Crystal record: Ta2W2MoN5 (C2)

The starting structure is that of WN (P-6m2), with 2/5 of the W replaced by Ta and 1/5 of the W replaced by Mo in one ordered arrangement.

The geometry is from PBEsol (VASP, 520 eV cutoff) under symmetry constraints. Values from the machine-learned potential PET-OMat-S follow a separate relaxation.

Computing times, on virtual CPUs of a shared server
Method | k-points | One run
PBEsol (VASP) | 8×8×5 | 2.6 min on 2 CPUs
PET-OMat-S | n/a | under 1 s on 1 CPU
One run is the wall time to compute the 10-atom cell from scratch, at fixed geometry with those k-points, plus any analysis of its bands, orbitals and charges, which differs between methods.

The density of states is a broadened average over interpolated bands, and can be 20% or more from the value at the Fermi level itself. The k-mesh alone can make changes of about 3% in the density of states, so its trend here is hardly resolved.

{"space_group": "C2 (No. 5)", "abc_angstrom": [6.402, 4.989, 6.435], "angles": [90, 90.12, 90], "sites": [["N", "4c", 0.2009, 0.5331, 0.0998], ["N", "4c", 0.104, 0.0324, 0.3023], ["N", "2b", 0, 0.5346, 0.5], ["Mo", "2a", 0, 0.2, 0], ["Ta", "4c", 0.1987, 0.2, 0.6035], ["W", "4c", 0.4008, 0.2006, 0.1953]]}

Property | PBEsol | PET-OMat-S
Formation energy (eV/atom) | −0.780 | −0.663
Volume per atom (Å³) | 10.28 | 10.57
Bulk modulus (GPa) | n/a | 350
Density of states at E_F (states/eV per atom) | 0.41 | n/a

It has no band gap in PBEsol, and the states at the Fermi level are mainly W d and Mo d.

At 0 K, PET-OMat-S finds no imaginary vibration in a supercell of 80 atoms.